RuPtPdCu (F-43m)

RuPtPdCu was derived from FePtPdCu (F-43m) by replacing Fe by Ru.

How was it computed?
r2SCAN: meta-GGA DFT (our DFT code), gave the structure
HSE06: hybrid DFT (our DFT code), at the r2SCAN geometry
PBEsol: plane-wave DFT (our DFT code), relaxed for itself

Computing times, on virtual CPUs of a shared AMD EPYC server
Method | k-points | One run
r2SCAN (our DFT code) | 11×11×11 | 63 s on 1 CPU
r2SCAN (GPAW) | 11×11×11 | not given
PBEsol (our DFT code) | 11×11×11 | 42 s on 1 CPU
SCAN+rVV10 (VASP) | 11×11×11 | not given
r2SCAN+rVV10 (our DFT code) | 11×11×11 | 47 s on 1 CPU
HSE06 (our DFT code) | 9×9×9 | 67 s on 8 CPUs
HSE12s (our DFT code) | 9×9×9 | 1.7 min on 8 CPUs
PBEsol+DMFT (w2dynamics) | 18×18×18 | not given
One run is the wall time to compute the 4-atom cell from scratch, at fixed geometry with those k-points, plus any analysis of its bands, orbitals and charges, which differs between methods. DMFT's k-points and times are for primitive cells, which can have fewer atoms, and one run covers its bands and all the iterations of its loop.

A machine-learned potential finds that this structure, once disturbed, distorts and gains at least 139 meV per atom. r2SCAN tends to overstate a metal's moments. HSE06 tends to make a metal's bands too wide and its moments too large, so a GGA is often nearer to measurement. The density of states is a broadened average over interpolated bands, and can be 20% or more from the value at the Fermi level itself. Bulk RuPtPdCu was computed with parallel spins. At its relaxed geometry under PBEsol, the lower of two antiparallel starts ends about 25 meV per magnetic atom higher, and no other order was tried. That test may not hold for r2SCAN, which finds much larger moments. A review of the runs doubts the spin moment per atom, density of states and formation energy from PBEsol (CP2K), as the run may have ended in a false, metastable or unconverged electronic or spin state.

Where are the atoms?
The crystal is cubic (F-43m). Its primitive cell in extended XYZ format, in Å:
4
Lattice="0 3.0723 3.0723 3.0723 0 3.0723 3.0723 3.0723 0" pbc="T T T"
Ru 0 0 0
Cu 3.072 3.072 3.072
Pd 4.609 4.609 4.609
Pt 1.536 1.536 1.536

What is known of its stability?
At 0 K, PBEsol finds no imaginary vibration at the zone centre, though the machine-learned potential MACE-MPA-0 finds it unstable against strain. In r2SCAN it is unstable against its elements.

What does the calculation predict?
Formation energy (eV/atom): r2SCAN gives 0.162, PBEsol gives 0.270
Spin moment per atom (μB): r2SCAN gives 0.77, HSE06 gives 0.86, PBEsol gives 0.48
Volume per atom (Å³): r2SCAN gives 14.50, PBEsol gives 14.00
Density of states at E_F (states/eV per atom): r2SCAN gives 0.70, HSE06 gives 0.49, PBEsol gives 1.24

It has no band gap in r2SCAN, and the states at the Fermi level are mainly Ru d and Pd d. It has none in HSE06 or HSE12s either. Local-orbital PBEsol in the program CP2K disagrees on the spin moment per atom, giving 0.00 μB. Dynamical mean-field theory (PBEsol+DMFT in w2dynamics; U = 5.1 eV and J = 0.7 eV on Pd d; U = 4.7 eV and J = 0.62 eV on Ru d) describes the paramagnet at 600 K. Such results depend on U and J. The paramagnet is a metal whose quasiparticles are damped, so its mass enhancement is rough. It has a mass enhancement of 2.4 and unscreened d moments of up to 1.3 μB.